Computed properties of BiPO5 (Cc)

BiPO5 was built from AsPO5 (Cc; itself made from P2O5 by substitution) by replacing As by Bi.

How was it computed?
PBE: plane-wave DFT (our DFT code), gave the structure
HSE06@PBE: hybrid DFT (GPAW), at the PBE geometry
MACE-MPA-0: machine-learned potential, relaxed for itself

Computing times, on virtual CPUs of a shared Intel Xeon (Granite Rapids) server
Method | k-points | One run
PBE (our DFT code) | 6×6×6 | 2.9 min on 1 CPU
r2SCAN+D3(BJ)-ATM (our DFT code) | 6×6×6 | 1.7 min on 2 CPUs
HSE06@PBE (GPAW) | 3×3×3 | not given
MACE-MPA-0 | n/a | under 1 s on 1 CPU
One run is the wall time to compute the 14-atom cell from scratch, at fixed geometry with those k-points, plus any analysis of its bands, orbitals and charges, which differs between methods.

An atom moved by 1.6 Å as the cell relaxed, so its bonds may not be those that it was built with. The cell's proportions changed by 44% as it relaxed. The HSE06@PBE k-mesh misses a band edge, which was reached by a step of 0.38 eV along the PBE bands. Spin-orbit coupling is left out of the properties listed below, though the crystal holds Bi. The formation energy's elemental references include orthorhombic P.

Where are the atoms?
data_BiPO5
_symmetry_space_group_name_H-M 'Cc'
_symmetry_Int_Tables_number 9
_cell_length_a 5.214
_cell_length_b 17.956
_cell_length_c 4.548
_cell_angle_alpha 90
_cell_angle_beta 103.96
_cell_angle_gamma 90
loop_
_atom_site_label
_atom_site_fract_x
_atom_site_fract_y
_atom_site_fract_z
O1 0.0442 0.5726 0.1752
O2 0.292 0.2671 0.3305
O3 0.0394 0.11 0.3432
O4 0.3935 0.4747 0.4027
O5 0.1442 0.7372 0.0615
P1 0.3293 0.5525 0.2174
Bi1 0.2385 0.1767 0.9696

What does the calculation predict?
Band gap (eV): PBE gives 2.19, HSE06@PBE gives 3.53
Formation energy (eV/atom): PBE gives −1.411, MACE-MPA-0 gives −1.616
Volume per atom (Å³): PBE gives 14.76, MACE-MPA-0 gives 14.59
Bulk modulus (GPa): MACE-MPA-0 gives 36

In PBE the gap is direct; the valence edge is mainly O p; the conduction edge is mainly Bi p and O p.

What is known of its stability?
At 0 K, PBE finds no imaginary vibration at the zone centre.